Relaxed structures: HfZr2O6

In HfZr2O6, every O atom was replaced by S or Se. Each began in the structure of HfZr2O6, and the atoms and the lattice relaxed within its symmetry.

HfZr2O6 (I4/mmm), unstable to distortion according to a learned potential, relaxed in PBE (VASP):
{"group": "I4/mmm", "cell": {"a": 3.608, "c": 15.31}, "sites": [["Hf", "2a", 0, 0, 0], ["O", "4d", 0, 0.5, 0.25], ["O", "8g", 0, 0.5, 0.0825], ["Zr", "4e", 0, 0, 0.3337]]}
